Relaxed structures: CoNiCu2

In CoNiCu2, every Ni atom was replaced by Ag or Pt. Each began in the structure of CoNiCu2, and the atoms and the lattice relaxed within its symmetry.

CoPtCu2 (Cmmm), spin-polarized, relaxed in PBE (VASP):
{"group": "Cmmm", "cell": {"a": 5.181, "b": 7.438, "c": 2.683}, "sites": [["Co", "2b", 0, 0.5, 0], ["Cu", "4f", 0.25, 0.25, 0.5], ["Pt", "2a", 0, 0, 0]]}

CoPtCu2 (Cmmm), held on the lattice of CoNiCu2, spin-polarized, relaxed in PBE (VASP):
{"group": "Cmmm", "cell": {"a": 4.971, "b": 7.416, "c": 2.483}, "sites": [["Co", "2b", 0, 0.5, 0], ["Cu", "4f", 0.25, 0.25, 0.5], ["Pt", "2a", 0, 0, 0]]}
